Relaxed structures: YScInN3

One point defect at a time was put into YScInN3: Sc-on-Y antisite; Sc-on-In antisite. The perfect cell has 30 atoms. Its lattice was held, and the atoms relaxed.

A neutral Sc-on-In antisite in YScInN3 (Imm2), 30-atom cell, relaxed in PBEsol (VASP):
30
Lattice="-4.9651 -2.3471 -4.9117 -4.9651 -2.3471 4.9117 -6.6202 4.6942 0" pbc="T T T"
Y -9.925 0.001 -3.278
Y -6.625 -0.001 -3.278
N -6.576 -2.354 -3.18
N -9.975 2.354 -3.18
Sc -4.965 -2.347 -1.666
Sc -8.276 -2.374 -1.634
N -11.59 -0.018 -1.613
N -8.275 0 -1.611
N -4.96 0.018 -1.613
Sc -8.275 2.374 -1.634
N -9.932 -2.458 -0.078
N -6.634 -2.346 -0.09
N -9.916 2.346 -0.09
N -6.619 2.458 -0.078
In -13.272 -0.001 -0.019
In -9.937 -0.023 -0.022
In -6.613 0.023 -0.022
In -3.279 0.001 -0.019
Y -8.274 -2.343 1.626
Y -4.965 -2.347 1.586
Y -8.276 2.343 1.626
N -11.579 -0.007 1.745
N -4.972 0.007 1.745
N -8.275 0 1.751
N -6.565 -2.357 3.298
Sc -9.938 0.011 3.28
Sc -6.613 -0.011 3.28
N -9.985 2.357 3.298
N -8.275 0 4.832
Sc -4.965 -2.347 4.862
